Relaxed structures: In3GaTeSe2S

Shear strain was applied to In3GaTeSe2S between [100] and [010]. The strain is the decrease of the right angle between them, in hundredths of a radian. Indices refer to the conventional cell of the ordered crystal (P2/m). Only the atoms relaxed in the strained cells.

In3GaTeSe2S (P2/m), +0.75% shear strain between [100] and [010], relaxed in HSE06+D3 (VASP):
{"group": "P-1", "cell": {"a": 3.978, "b": 6.902, "c": 17.217, "alpha": 89.67, "beta": 90.0, "gamma": 89.57}, "sites": [["Ga", "2i", 0.4985, 0.1506, 0.3416], ["In", "2i", 0.0004, 0.3492, 0.6607], ["In", "2i", 0.0013, 0.6568, 0.1784], ["In", "2i", 0.4999, 0.8511, 0.8118], ["S", "2i", 0.0021, 0.6971, 0.6055], ["Se", "2i", 0.4984, 0.8323, 0.4106], ["Se", "2i", 0.4993, 0.8276, 0.1075], ["Te", "2i", 0.0017, 0.6866, 0.9045]]}

In3GaTeSe2S (P2/m), +0.75% shear strain between [100] and [010], relaxed in rev-vdW-DF2 (VASP):
{"group": "P-1", "cell": {"a": 4.009, "b": 6.944, "c": 16.895, "alpha": 89.57, "beta": 90.0, "gamma": 89.57}, "sites": [["Ga", "2i", 0.4988, 0.1508, 0.3443], ["In", "2i", 0.0003, 0.6507, 0.3405], ["In", "2i", 0.0017, 0.6572, 0.1756], ["In", "2i", 0.4997, 0.1505, 0.1873], ["S", "2i", 0.0018, 0.6972, 0.6003], ["Se", "2i", 0.499, 0.8312, 0.4157], ["Se", "2i", 0.4997, 0.8303, 0.1017], ["Te", "2i", 0.0021, 0.6873, 0.9101]]}

In3GaTeSe2S (P2/m), +0.75% shear strain between [100] and [010], relaxed in r2SCAN+D3(BJ) (VASP):
{"group": "P-1", "cell": {"a": 3.978, "b": 6.895, "c": 16.944, "alpha": 89.62, "beta": 90.0, "gamma": 89.57}, "sites": [["Ga", "2i", 0.4989, 0.1505, 0.3442], ["In", "2i", 0.0001, 0.6505, 0.3408], ["In", "2i", 0.0014, 0.658, 0.1775], ["In", "2i", 0.4999, 0.1503, 0.1888], ["S", "2i", 0.0018, 0.6974, 0.6018], ["Se", "2i", 0.4989, 0.8318, 0.414], ["Se", "2i", 0.4995, 0.8298, 0.1051], ["Te", "2i", 0.0019, 0.6864, 0.9067]]}

In3GaTeSe2S (P2/m), +1.5% shear strain between [100] and [010], relaxed in HSE06+D3 (VASP):
{"group": "P-1", "cell": {"a": 3.978, "b": 6.903, "c": 17.217, "alpha": 89.67, "beta": 89.99, "gamma": 89.14}, "sites": [["Ga", "2i", 0.4971, 0.1509, 0.3415], ["In", "2i", 0.0002, 0.349, 0.6608], ["In", "2i", 0.0024, 0.6573, 0.1783], ["In", "2i", 0.4996, 0.1494, 0.1882], ["S", "2i", 0.0041, 0.6968, 0.6055], ["Se", "2i", 0.4972, 0.8325, 0.4105], ["Se", "2i", 0.4985, 0.8281, 0.1074], ["Te", "2i", 0.0039, 0.6862, 0.9046]]}

In3GaTeSe2S (P2/m), +1.5% shear strain between [100] and [010], relaxed in rev-vdW-DF2 (VASP):
{"group": "P-1", "cell": {"a": 4.009, "b": 6.944, "c": 16.895, "alpha": 89.57, "beta": 89.99, "gamma": 89.14}, "sites": [["Ga", "2i", 0.4976, 0.1508, 0.3443], ["In", "2i", 0.0006, 0.6508, 0.3405], ["In", "2i", 0.0032, 0.6572, 0.1756], ["In", "2i", 0.4993, 0.1505, 0.1873], ["S", "2i", 0.0038, 0.6971, 0.6003], ["Se", "2i", 0.4979, 0.8313, 0.4157], ["Se", "2i", 0.4991, 0.8303, 0.1017], ["Te", "2i", 0.0043, 0.6873, 0.9101]]}

In3GaTeSe2S (P2/m), +1.5% shear strain between [100] and [010], relaxed in r2SCAN+D3(BJ) (VASP):
{"group": "P-1", "cell": {"a": 3.978, "b": 6.895, "c": 16.944, "alpha": 89.62, "beta": 89.99, "gamma": 89.14}, "sites": [["Ga", "2i", 0.4979, 0.1504, 0.3442], ["In", "2i", 0.0005, 0.6505, 0.3407], ["In", "2i", 0.0027, 0.658, 0.1775], ["In", "2i", 0.4994, 0.1503, 0.1888], ["S", "2i", 0.0037, 0.6974, 0.6018], ["Se", "2i", 0.4979, 0.8317, 0.414], ["Se", "2i", 0.4987, 0.8298, 0.1051], ["Te", "2i", 0.0042, 0.6864, 0.9067]]}

In3GaTeSe2S (P2/m), +2.25% shear strain between [100] and [010], relaxed in HSE06+D3 (VASP):
{"group": "P-1", "cell": {"a": 3.979, "b": 6.903, "c": 17.217, "alpha": 89.67, "beta": 89.99, "gamma": 88.71}, "sites": [["Ga", "2i", 0.4967, 0.1507, 0.3416], ["In", "2i", 0.001, 0.6508, 0.3392], ["In", "2i", 0.0046, 0.6572, 0.1784], ["In", "2i", 0.4997, 0.8507, 0.8117], ["S", "2i", 0.0051, 0.6969, 0.6055], ["Se", "2i", 0.4971, 0.8324, 0.4105], ["Se", "2i", 0.4987, 0.8281, 0.1075], ["Te", "2i", 0.0051, 0.6863, 0.9045]]}

In3GaTeSe2S (P2/m), +2.25% shear strain between [100] and [010], relaxed in rev-vdW-DF2 (VASP):
{"group": "P-1", "cell": {"a": 4.009, "b": 6.945, "c": 16.895, "alpha": 89.57, "beta": 89.99, "gamma": 88.71}, "sites": [["Ga", "2i", 0.4955, 0.1509, 0.3443], ["In", "2i", 0.0001, 0.6507, 0.3405], ["In", "2i", 0.0043, 0.6572, 0.1756], ["In", "2i", 0.4984, 0.1506, 0.1873], ["S", "2i", 0.0065, 0.6971, 0.6003], ["Se", "2i", 0.4962, 0.8313, 0.4157], ["Se", "2i", 0.4982, 0.8304, 0.1017], ["Te", "2i", 0.007, 0.6871, 0.9101]]}

In3GaTeSe2S (P2/m), +2.25% shear strain between [100] and [010], relaxed in r2SCAN+D3(BJ) (VASP):
{"group": "P-1", "cell": {"a": 3.978, "b": 6.895, "c": 16.944, "alpha": 89.62, "beta": 89.99, "gamma": 88.71}, "sites": [["Ga", "2i", 0.4965, 0.1507, 0.3442], ["In", "2i", 0.0009, 0.6509, 0.3407], ["In", "2i", 0.0042, 0.6578, 0.1774], ["In", "2i", 0.4996, 0.15, 0.1888], ["S", "2i", 0.0057, 0.6971, 0.6019], ["Se", "2i", 0.4969, 0.832, 0.414], ["Se", "2i", 0.4983, 0.8297, 0.1051], ["Te", "2i", 0.006, 0.6866, 0.9067]]}
